Relaxed structures: Ti3Cu4Ge2

In Ti3Cu4Ge2, every Ge atom was replaced by Si, Ga or Sn. Each began in the structure of Ti3Cu4Ge2, and the atoms and the lattice relaxed within its symmetry.

Ti3Cu4Ge2 (P-62m), relaxed in vdW-DF3-opt1 (Quantum ESPRESSO):
{"group": "P-62m", "cell": {"a": 6.146, "c": 3.799}, "sites": [["Cu", "1a", 0, 0, 0], ["Cu", "3g", 0, 0.7577, 0.5], ["Ge", "2d", "1/3", "2/3", 0.5], ["Ti", "3f", 0, 0.4133, 0]]}

Ti3Cu4Ge2 (P-62m), relaxed in optB88-vdW (VASP):
{"group": "P-62m", "cell": {"a": 6.238, "c": 3.84}, "sites": [["Cu", "1a", 0, 0, 0], ["Cu", "3g", 0, 0.7584, 0.5], ["Ge", "2d", "1/3", "2/3", 0.5], ["Ti", "3f", 0, 0.4132, 0]]}

Ti3Cu4Ge2 (P-62m), relaxed in r2SCAN+SOC (our DFT code):
{"group": "P-62m", "cell": {"a": 6.157, "c": 3.833}, "sites": [["Cu", "1a", 0, 0, 0], ["Cu", "3g", 0, 0.7587, 0.5], ["Ge", "2d", "1/3", "2/3", 0.5], ["Ti", "3f", 0, 0.4138, 0]]}

Ti3Cu4Ge2 (P-62m), relaxed in HSE06 (our DFT code):
{"group": "P-62m", "cell": {"a": 6.178, "c": 3.835}, "sites": [["Cu", "1a", 0, 0, 0], ["Cu", "3g", 0, 0.7574, 0.5], ["Ge", "2d", "1/3", "2/3", 0.5], ["Ti", "3f", 0, 0.4168, 0]]}

Ti3Cu4Ge2 (P-62m), relaxed in HSE12s (our DFT code):
{"group": "P-62m", "cell": {"a": 6.249, "c": 3.76}, "sites": [["Cu", "1a", 0, 0, 0], ["Cu", "3g", 0, 0.7551, 0.5], ["Ge", "2d", "1/3", "2/3", 0.5], ["Ti", "3f", 0, 0.4168, 0]]}

Ti3Cu4Ge2 (P-62m), relaxed in LDA (CP2K):
{"group": "P-62m", "cell": {"a": 6.089, "c": 3.757}, "sites": [["Cu", "1a", 0, 0, 0], ["Cu", "3g", 0, 0.7568, 0.5], ["Ge", "2d", "1/3", "2/3", 0.5], ["Ti", "3f", 0, 0.4119, 0]]}

Ti3Cu4Si2 (P-62m), relaxed in vdW-DF3-opt1 (Quantum ESPRESSO):
{"group": "P-62m", "cell": {"a": 6.055, "c": 3.799}, "sites": [["Cu", "1a", 0, 0, 0], ["Cu", "3g", 0, 0.7521, 0.5], ["Si", "2d", "1/3", "2/3", 0.5], ["Ti", "3f", 0, 0.4162, 0]]}

Ti3Cu4Si2 (P-62m), relaxed in optB88-vdW (VASP):
{"group": "P-62m", "cell": {"a": 6.127, "c": 3.823}, "sites": [["Cu", "1a", 0, 0, 0], ["Cu", "3g", 0, 0.7513, 0.5], ["Si", "2d", "1/3", "2/3", 0.5], ["Ti", "3f", 0, 0.417, 0]]}

Ti3Cu4Si2 (P-62m), relaxed in r2SCAN+SOC (our DFT code):
{"group": "P-62m", "cell": {"a": 6.06, "c": 3.82}, "sites": [["Cu", "1a", 0, 0, 0], ["Cu", "3g", 0, 0.7525, 0.5], ["Si", "2d", "1/3", "2/3", 0.5], ["Ti", "3f", 0, 0.4171, 0]]}

Ti3Cu4Si2 (P-62m), relaxed in HSE06 (our DFT code):
{"group": "P-62m", "cell": {"a": 6.078, "c": 3.825}, "sites": [["Cu", "1a", 0, 0, 0], ["Cu", "3g", 0, 0.7517, 0.5], ["Si", "2d", "1/3", "2/3", 0.5], ["Ti", "3f", 0, 0.4196, 0]]}

Ti3Cu4Si2 (P-62m), relaxed in HSE12s (our DFT code):
{"group": "P-62m", "cell": {"a": 6.091, "c": 3.813}, "sites": [["Cu", "1a", 0, 0, 0], ["Cu", "3g", 0, 0.7517, 0.5], ["Si", "2d", "1/3", "2/3", 0.5], ["Ti", "3f", 0, 0.4208, 0]]}

Ti3Cu4Ga2 (P-62m), relaxed in PBEsol (our DFT code):
{"group": "P-62m", "cell": {"a": 6.234, "c": 3.71}, "sites": [["Cu", "1a", 0, 0, 0], ["Cu", "3g", 0, 0.7568, 0.5], ["Ga", "2d", "1/3", "2/3", 0.5], ["Ti", "3f", 0, 0.4067, 0]]}

Ti3Cu4Ga2 (P-62m), relaxed in vdW-DF3-opt1 (Quantum ESPRESSO):
{"group": "P-62m", "cell": {"a": 6.274, "c": 3.674}, "sites": [["Cu", "1a", 0, 0, 0], ["Cu", "3g", 0, 0.7542, 0.5], ["Ga", "2d", "1/3", "2/3", 0.5], ["Ti", "3f", 0, 0.406, 0]]}

Ti3Cu4Ga2 (P-62m), relaxed in optB88-vdW (VASP):
{"group": "P-62m", "cell": {"a": 6.367, "c": 3.691}, "sites": [["Cu", "1a", 0, 0, 0], ["Cu", "3g", 0, 0.7523, 0.5], ["Ga", "2d", "1/3", "2/3", 0.5], ["Ti", "3f", 0, 0.4067, 0]]}

Ti3Cu4Ga2 (P-62m), relaxed in r2SCAN+SOC (our DFT code):
{"group": "P-62m", "cell": {"a": 6.291, "c": 3.702}, "sites": [["Cu", "1a", 0, 0, 0], ["Cu", "3g", 0, 0.7557, 0.5], ["Ga", "2d", "1/3", "2/3", 0.5], ["Ti", "3f", 0, 0.4065, 0]]}

Ti3Cu4Ga2 (P-62m), relaxed in HSE06 (our DFT code):
{"group": "P-62m", "cell": {"a": 6.337, "c": 3.699}, "sites": [["Cu", "1a", 0, 0, 0], ["Cu", "3g", 0, 0.7536, 0.5], ["Ga", "2d", "1/3", "2/3", 0.5], ["Ti", "3f", 0, 0.4087, 0]]}

Ti3Cu4Ga2 (P-62m), relaxed in HSE12s (our DFT code):
{"group": "P-62m", "cell": {"a": 6.342, "c": 3.708}, "sites": [["Cu", "1a", 0, 0, 0], ["Cu", "3g", 0, 0.7538, 0.5], ["Ga", "2d", "1/3", "2/3", 0.5], ["Ti", "3f", 0, 0.4109, 0]]}

Ti3Cu4Sn2 (P-62m), relaxed in PBEsol (our DFT code):
{"group": "P-62m", "cell": {"a": 6.366, "c": 3.989}, "sites": [["Cu", "1a", 0, 0, 0], ["Cu", "3g", 0, 0.7734, 0.5], ["Sn", "2d", "1/3", "2/3", 0.5], ["Ti", "3f", 0, 0.3972, 0]]}

Ti3Cu4Sn2 (P-62m), relaxed in vdW-DF3-opt1 (Quantum ESPRESSO):
{"group": "P-62m", "cell": {"a": 6.386, "c": 3.986}, "sites": [["Cu", "1a", 0, 0, 0], ["Cu", "3g", 0, 0.7732, 0.5], ["Sn", "2d", "1/3", "2/3", 0.5], ["Ti", "3f", 0, 0.3958, 0]]}

Ti3Cu4Sn2 (P-62m), relaxed in optB88-vdW (VASP):
{"group": "P-62m", "cell": {"a": 6.468, "c": 4.027}, "sites": [["Cu", "1a", 0, 0, 0], ["Cu", "3g", 0, 0.7731, 0.5], ["Sn", "2d", "1/3", "2/3", 0.5], ["Ti", "3f", 0, 0.3962, 0]]}

Ti3Cu4Sn2 (P-62m), relaxed in r2SCAN+SOC (our DFT code):
{"group": "P-62m", "cell": {"a": 6.398, "c": 4.025}, "sites": [["Cu", "1a", 0, 0, 0], ["Cu", "3g", 0, 0.7741, 0.5], ["Sn", "2d", "1/3", "2/3", 0.5], ["Ti", "3f", 0, 0.3964, 0]]}

Ti3Cu4Sn2 (P-62m), relaxed in HSE06 (our DFT code):
{"group": "P-62m", "cell": {"a": 6.404, "c": 4.042}, "sites": [["Cu", "1a", 0, 0, 0], ["Cu", "3g", 0, 0.7726, 0.5], ["Sn", "2d", "1/3", "2/3", 0.5], ["Ti", "3f", 0, 0.4024, 0]]}

Ti3Cu4Sn2 (P-62m), relaxed in HSE12s (our DFT code):
{"group": "P-62m", "cell": {"a": 6.407, "c": 4.048}, "sites": [["Cu", "1a", 0, 0, 0], ["Cu", "3g", 0, 0.7725, 0.5], ["Sn", "2d", "1/3", "2/3", 0.5], ["Ti", "3f", 0, 0.4052, 0]]}

Ti3Cu4Sn2 (P-62m), relaxed in LDA (CP2K):
{"group": "P-62m", "cell": {"a": 6.32, "c": 3.945}, "sites": [["Cu", "1a", 0, 0, 0], ["Cu", "3g", 0, 0.7727, 0.5], ["Sn", "2d", "1/3", "2/3", 0.5], ["Ti", "3f", 0, 0.3947, 0]]}

Ti3Cu4Si2 (P-62m), held on the lattice of Ti3Cu4Ge2, relaxed in r2SCAN (our DFT code):
{"group": "P-62m", "cell": {"a": 6.159, "c": 3.832}, "sites": [["Cu", "1a", 0, 0, 0], ["Cu", "3g", 0, 0.7511, 0.5], ["Si", "2d", "1/3", "2/3", 0.5], ["Ti", "3f", 0, 0.4164, 0]]}

Ti3Cu4Si2 (P-62m), held on the lattice of Ti3Cu4Ge2, relaxed in PBEsol (our DFT code):
{"group": "P-62m", "cell": {"a": 6.128, "c": 3.806}, "sites": [["Cu", "1a", 0, 0, 0], ["Cu", "3g", 0, 0.7514, 0.5], ["Si", "2d", "1/3", "2/3", 0.5], ["Ti", "3f", 0, 0.4159, 0]]}

Ti3Cu4Si2 (P-62m), held on the lattice of Ti3Cu4Ge2, relaxed in vdW-DF3-opt1 (Quantum ESPRESSO):
{"group": "P-62m", "cell": {"a": 6.146, "c": 3.799}, "sites": [["Cu", "1a", 0, 0, 0], ["Cu", "3g", 0, 0.7506, 0.5], ["Si", "2d", "1/3", "2/3", 0.5], ["Ti", "3f", 0, 0.4147, 0]]}

Ti3Cu4Si2 (P-62m), held on the lattice of Ti3Cu4Ge2, relaxed in optB88-vdW (VASP):
{"group": "P-62m", "cell": {"a": 6.238, "c": 3.84}, "sites": [["Cu", "1a", 0, 0, 0], ["Cu", "3g", 0, 0.7497, 0.5], ["Si", "2d", "1/3", "2/3", 0.5], ["Ti", "3f", 0, 0.4159, 0]]}

Ti3Cu4Si2 (P-62m), held on the lattice of Ti3Cu4Ge2, relaxed in r2SCAN+SOC (our DFT code):
{"group": "P-62m", "cell": {"a": 6.157, "c": 3.833}, "sites": [["Cu", "1a", 0, 0, 0], ["Cu", "3g", 0, 0.7511, 0.5], ["Si", "2d", "1/3", "2/3", 0.5], ["Ti", "3f", 0, 0.416, 0]]}

Ti3Cu4Si2 (P-62m), held on the lattice of Ti3Cu4Ge2, relaxed in HSE06 (our DFT code):
{"group": "P-62m", "cell": {"a": 6.177, "c": 3.836}, "sites": [["Cu", "1a", 0, 0, 0], ["Cu", "3g", 0, 0.7502, 0.5], ["Si", "2d", "1/3", "2/3", 0.5], ["Ti", "3f", 0, 0.4189, 0]]}

Ti3Cu4Si2 (P-62m), held on the lattice of Ti3Cu4Ge2, relaxed in HSE12s (our DFT code):
{"group": "P-62m", "cell": {"a": 6.253, "c": 3.755}, "sites": [["Cu", "1a", 0, 0, 0], ["Cu", "3g", 0, 0.7478, 0.5], ["Si", "2d", "1/3", "2/3", 0.5], ["Ti", "3f", 0, 0.4195, 0]]}
